Relaxed structures: Sr4Sn4O11

In Sr4Sn4O11, one Sn atom in 8 (5-fold site) was replaced by Si or As. All runs used one cell of 38 atoms, in which the atoms and the lattice relaxed.

Sr4Sn4O11 (Pm), relaxed in r2SCAN:
{"group": "Pm", "cell": {"a": 5.796, "b": 7.876, "c": 5.825, "beta": 90.27}, "sites": [["O", "1a", 0.0727, 0, 0.4517], ["O", "1a", 0.4344, 0, 0.9396], ["O", "1b", 0.5857, 0.5, 0.9881], ["O", "2c", 0.2306, 0.2865, 0.1816], ["O", "2c", 0.2911, 0.2925, 0.6843], ["O", "2c", 0.7237, 0.2131, 0.2433], ["O", "2c", 0.7884, 0.2209, 0.7457], ["Sn", "2c", 0.0057, 0.26, 0.4625], ["Sn", "2c", 0.5088, 0.2506, 0.9624], ["Sr", "1a", 0.0026, 0, 0.9938], ["Sr", "1a", 0.5081, 0, 0.4898], ["Sr", "1b", 0.018, 0.5, 0.9366], ["Sr", "1b", 0.5021, 0.5, 0.4318]]}

Si substituting for Sn (5-fold site) in Sr4Sn4O11 (Pm), 1 in 8, relaxed in r2SCAN:
38
Lattice="-5.9603 -0.0358 -5.9038 5.8143 -0.018 -5.73 5.8757 -7.9049 0.0508" pbc="T T T"
O 1.191 -2.314 -10.579
O 4.055 -6.418 -9.964
Si 5.455 -6.386 -9.101
O 6.099 -7.907 -9.042
Sr 2.766 -3.971 -9.037
Sn -0.073 -2.068 -8.98
O 1.607 -2.196 -7.712
O 4.884 -6.031 -7.558
O 1.606 -5.662 -7.541
O 7.735 -5.627 -7.421
O -1.164 -1.883 -7.273
O 4.442 -1.488 -7.213
O 2.618 -7.908 -6.391
Sn 3.173 -5.989 -6.313
O 3.38 -3.999 -6.17
Sr 6.082 -4.035 -6.241
Sr 0.094 -4.007 -6.138
Sn -2.878 -2.038 -6.091
Sn 2.942 -1.997 -6.026
Sr 0.028 -0.031 -5.852
O 8.372 -7.915 -5.816
Sn 8.889 -5.926 -5.838
O -2.344 -3.981 -5.675
O 1.378 -2.281 -4.782
O 7.249 -5.614 -4.602
O 4.127 -6.162 -4.543
O -1.79 -1.445 -4.499
O 4.229 -1.96 -4.295
O 0.707 -5.488 -4.215
Sr 2.675 -4.056 -3.366
O 6.128 -7.878 -3.154
Sn -0.258 -2.088 -3.187
Sr 2.669 -0.294 -3.157
Sn 5.839 -5.768 -3.05
Sr 2.914 -7.759 -2.87
O 1.812 -2.318 -1.723
O 4.742 -6.198 -1.254
Sr 0.197 -0.069 -0.282

Si substituting for Sn (5-fold site) in Sr4Sn4O11 (Pm), 1 in 8, relaxed in PBEsol:
38
Lattice="-5.9767 -0.0255 -5.8784 5.8645 -0.0181 -5.7399 5.9159 -7.9041 0.0401" pbc="T T T"
O 1.207 -2.33 -10.595
O 3.996 -6.347 -9.796
O 6.177 -7.867 -9.193
Si 5.478 -6.359 -9.064
Sr 2.743 -3.963 -9.037
Sn -0.038 -2.008 -8.99
O 1.652 -2.136 -7.751
O 1.604 -5.605 -7.465
O 5.042 -6.153 -7.449
O 7.859 -5.662 -7.438
O -1.104 -1.89 -7.253
O 4.476 -1.378 -7.23
O 2.67 -7.91 -6.476
O 3.595 -3.971 -6.43
Sn 3.252 -5.978 -6.35
Sr 6.197 -4.073 -6.282
Sr 0.075 -4.004 -6.116
Sn -2.863 -2.029 -6.088
Sn 3.007 -2.026 -6.049
Sn 8.972 -5.943 -5.809
Sr 0.069 -0.05 -5.813
O 2.519 -0.036 -5.792
O -2.332 -3.963 -5.619
O 1.442 -2.364 -4.806
O 7.277 -5.599 -4.633
O 4.046 -6.099 -4.501
O -1.798 -1.379 -4.498
O 4.242 -2.06 -4.267
O 0.611 -5.348 -4.12
Sr 2.678 -4.081 -3.365
O 6.2 -7.872 -3.17
Sn -0.292 -2.068 -3.165
Sr 2.684 -0.373 -3.194
Sn 5.875 -5.77 -3.039
Sr 2.933 -7.743 -2.846
O 1.833 -2.355 -1.738
O 4.818 -6.19 -1.149
Sr 0.275 -0.062 -0.334

As substituting for Sn (5-fold site) in Sr4Sn4O11 (Pm), 1 in 8, relaxed in r2SCAN:
38
Lattice="-5.7733 0.0038 -5.7938 5.8046 0.008 -5.7985 5.7866 -7.9603 0.0054" pbc="T T T"
Sr 0.055 -0.009 -11.524
O 1.35 -2.178 -10.507
O 4.241 -6.256 -10.116
Sr 2.959 -3.902 -9.004
O 6.09 -7.699 -8.899
As 5.649 -6.008 -8.87
Sn -0.036 -2.481 -8.918
O 1.671 -5.558 -7.659
O 1.659 -2.165 -7.634
O 7.532 -5.646 -7.511
O 4.551 -6.244 -7.336
O -1.222 -1.77 -7.309
O 4.56 -1.647 -7.294
Sr 5.952 -4 -6.234
O -3.249 0.004 -6.208
Sn 2.949 -5.967 -6.05
Sr 0.139 -4.047 -6.082
O 3.434 -3.975 -6.068
O 8.382 -7.931 -6.008
Sn 8.767 -5.925 -5.966
Sn -2.821 -1.994 -6.006
Sn 2.975 -1.986 -6.023
Sr 0.08 -0.038 -5.996
O -2.325 -3.958 -5.717
O 1.415 -5.711 -4.777
O 7.14 -5.558 -4.678
O 1.381 -2.338 -4.737
O 4.246 -6.186 -4.388
O 4.256 -1.748 -4.41
O -1.587 -1.564 -4.413
Sr 2.755 -4.11 -3.324
O 6.336 -7.95 -3.242
Sn 5.866 -5.986 -3.118
Sn 0.035 -1.938 -3.127
Sr 2.794 -7.898 -2.967
Sr 3.044 -0.104 -2.983
O 1.671 -2.388 -1.806
O 4.63 -6.154 -1.458

As substituting for Sn (5-fold site) in Sr4Sn4O11 (Pm), 1 in 8, relaxed in PBEsol:
38
Lattice="-5.7341 0.0054 -5.7889 5.7758 0.0034 -5.8041 5.7569 -7.9626 -0.002" pbc="T T T"
Sr 0.036 -0.013 -11.486
O 1.32 -2.206 -10.543
O 4.223 -6.257 -10.138
Sr 2.966 -3.934 -9.06
O 6.091 -7.717 -8.904
As 5.73 -5.991 -8.892
Sn -0.033 -2.47 -8.923
Sr 8.573 -7.935 -8.739
Sr -2.648 -0.041 -8.729
O 1.682 -5.518 -7.659
O 1.698 -2.238 -7.673
O 7.474 -5.637 -7.572
O 4.556 -6.216 -7.303
O -1.181 -1.732 -7.28
O 4.578 -1.684 -7.268
Sr 5.921 -3.991 -6.271
O 2.481 -7.955 -6.219
O 8.288 -7.943 -6.097
Sr 0.144 -4.053 -6.122
Sn 2.938 -5.971 -6.033
Sn 8.716 -5.939 -5.993
Sn -2.805 -1.99 -6.011
Sn 2.952 -1.997 -6.019
Sr 0.055 -0.009 -5.962
O 3.448 -3.984 -5.933
O -2.29 -3.96 -5.745
O 1.36 -5.703 -4.752
O 1.333 -2.378 -4.763
O 7.082 -5.529 -4.713
O 4.199 -1.687 -4.387
O -1.605 -1.577 -4.376
O 4.182 -6.258 -4.35
Sr 2.763 -4.093 -3.351
O 6.363 -7.941 -3.297
Sn 5.833 -5.987 -3.126
Sn 0.059 -1.919 -3.13
O 1.684 -2.419 -1.841
O 4.615 -6.199 -1.455
